Relaxed structures: Pd4SiGe3

The amount of Au in Pd4SiGe3 was varied, by putting it in place of one Pd atom (site 2 of 4) in cells of 32 and 16 atoms. In each cell the atoms and the lattice relaxed.

Pd4SiGe3 (P21/m), relaxed in PBE (CP2K):
{"group": "P2_1/m", "cell": {"a": 5.83, "b": 3.563, "c": 12.639, "beta": 90.08}, "sites": [["Ge", "2e", 0.1875, 0.25, 0.2129], ["Ge", "2e", 0.3137, 0.75, 0.9619], ["Ge", "2e", 0.3153, 0.75, 0.459], ["Pd", "2e", 0.003, 0.75, 0.5992], ["Pd", "2e", 0.0053, 0.25, 0.9013], ["Pd", "2e", 0.4819, 0.75, 0.6572], ["Pd", "2e", 0.4958, 0.25, 0.8418], ["Si", "2e", 0.1851, 0.25, 0.7111]]}

Au substituting for Pd (site 2 of 4) in Pd4SiGe3 (P21/m), 6.25% Au, relaxed in PBEsol (our DFT code):
32
Lattice="-5.7101 3.5526 -0.0001 5.7101 3.5526 0.0001 -0.0001 -3.5526 -12.3427" pbc="T T T"
Ge -1.82 0.888 -11.87
Ge 3.9 0.888 -11.872
Pd -0.045 -0.882 -11.15
Pd -0.045 2.658 -11.15
Pd -2.856 -0.898 -10.398
Pd 2.854 -0.879 -10.398
Ge -4.626 0.888 -9.799
Ge 1.046 0.888 -9.733
Si -1.059 -0.833 -8.807
Si -1.059 2.61 -8.807
Pd -2.77 0.888 -8.116
Pd 2.949 0.888 -8.132
Pd 0.004 0.888 -7.371
Au -0.005 4.441 -7.372
Ge 1.858 2.626 -6.661
Ge -3.852 2.703 -6.661
Ge -1.806 0.888 -5.66
Ge 3.873 0.888 -5.581
Pd 0.011 -0.88 -4.959
Pd 0.011 2.657 -4.959
Pd -2.951 2.634 -4.21
Pd 2.759 2.695 -4.21
Si 1.043 0.888 -3.563
Si 1.028 4.441 -3.556
Ge -1.051 2.66 -2.604
Ge 4.659 2.669 -2.604
Pd -2.864 4.441 -1.96
Pd 2.846 4.441 -1.947
Pd 0.039 0.888 -1.194
Pd 0.03 4.441 -1.199
Ge -3.906 2.665 -0.49
Ge 1.804 2.664 -0.49

Au substituting for Pd (site 2 of 4) in Pd4SiGe3 (P21/m), 6.25% Au, relaxed in r2SCAN (our DFT code):
32
Lattice="-5.738 3.5643 -0.0012 5.738 3.5643 0.0012 -0.0025 -3.5643 -12.483" pbc="T T T"
Ge -1.822 0.891 -12.015
Ge 3.923 0.891 -12.016
Pd -0.036 -0.888 -11.26
Pd -0.036 2.67 -11.26
Pd -2.859 -0.901 -10.527
Pd 2.879 -0.882 -10.526
Ge -4.64 0.891 -9.899
Ge 1.052 0.891 -9.834
Si -1.074 -0.835 -8.917
Si -1.074 2.617 -8.917
Pd -2.792 0.891 -8.201
Pd 2.939 0.891 -8.212
Pd -0.01 0.891 -7.473
Au -0.021 4.455 -7.477
Ge 1.858 2.638 -6.723
Ge -3.88 2.708 -6.724
Ge -1.813 0.891 -5.739
Ge 3.896 0.891 -5.664
Pd 0.024 -0.879 -4.994
Pd 0.024 2.661 -4.994
Pd -2.953 2.644 -4.269
Pd 2.785 2.703 -4.268
Si 1.056 0.891 -3.59
Si 1.041 4.455 -3.587
Ge -1.061 2.669 -2.645
Ge 4.677 2.677 -2.643
Pd -2.891 4.455 -1.971
Pd 2.847 4.455 -1.959
Pd 0.028 0.891 -1.223
Pd 0.019 4.455 -1.229
Ge -3.932 2.673 -0.486
Ge 1.806 2.673 -0.485

Au substituting for Pd (site 2 of 4) in Pd4SiGe3 (P21/m), 12.5% Au, relaxed in PBEsol (our DFT code):
16
Lattice="0 -3.5308 0 -5.7725 0 -0.0052 -0.0111 0 -12.4115" pbc="T T T"
Ge -1.846 -2.648 -11.964
Pd -0.072 -0.883 -11.207
Pd -2.901 -0.883 -10.477
Ge -4.679 -2.648 -9.847
Si -1.1 -0.883 -8.9
Pd -2.792 -2.648 -8.179
Au -5.775 -2.648 -7.42
Ge -3.854 -0.883 -6.67
Ge -1.843 -2.648 -5.627
Pd -5.746 -0.883 -4.975
Pd -3.004 -0.883 -4.22
Si -4.734 -2.648 -3.561
Ge -1.08 -0.883 -2.625
Pd -2.909 -2.648 -1.959
Pd -5.737 -2.648 -1.215
Ge -3.969 -0.883 -0.489

Au substituting for Pd (site 2 of 4) in Pd4SiGe3 (P21/m), 12.5% Au, relaxed in r2SCAN (our DFT code):
16
Lattice="0 -3.5565 0 -5.7886 0 -0.0065 -0.0138 0 -12.5328" pbc="T T T"
Ge -1.848 -2.667 -12.085
Pd -0.064 -0.889 -11.299
Pd -2.9 -0.889 -10.59
Ge -4.689 -2.667 -9.939
Si -1.115 -0.889 -8.992
Pd -2.817 -2.667 -8.252
Au -0.015 -2.667 -7.508
Ge -3.876 -0.889 -6.727
Ge -1.846 -2.667 -5.699
Pd -5.751 -0.889 -4.999
Pd -2.994 -0.889 -4.273
Si -4.74 -2.667 -3.591
Ge -1.086 -0.889 -2.654
Pd -2.93 -2.667 -1.971
Pd -5.764 -2.667 -1.244
Ge -3.985 -0.889 -0.491

Au substituting for Pd (site 2 of 4) in Pd4SiGe3 (P21/m), 12.5% Au, relaxed in PBE (CP2K):
16
Lattice="0 -3.6097 0 -5.8647 0 -0.0072 -0.0155 0 -12.6519" pbc="T T T"
Ge -1.861 -2.707 -12.19
Pd -0.07 -0.902 -11.4
Pd -2.937 -0.902 -10.684
Ge -4.74 -2.707 -10.04
Si -1.137 -0.902 -9.062
Pd -2.838 -2.707 -8.335
Au -0.018 -2.707 -7.585
Ge -3.946 -0.902 -6.811
Ge -1.858 -2.707 -5.736
Pd -5.828 -0.902 -5.045
Pd -3.051 -0.902 -4.312
Si -4.792 -2.707 -3.639
Ge -1.114 -0.902 -2.671
Pd -2.969 -2.707 -1.997
Pd -5.833 -2.707 -1.261
Ge -4.049 -0.902 -0.506
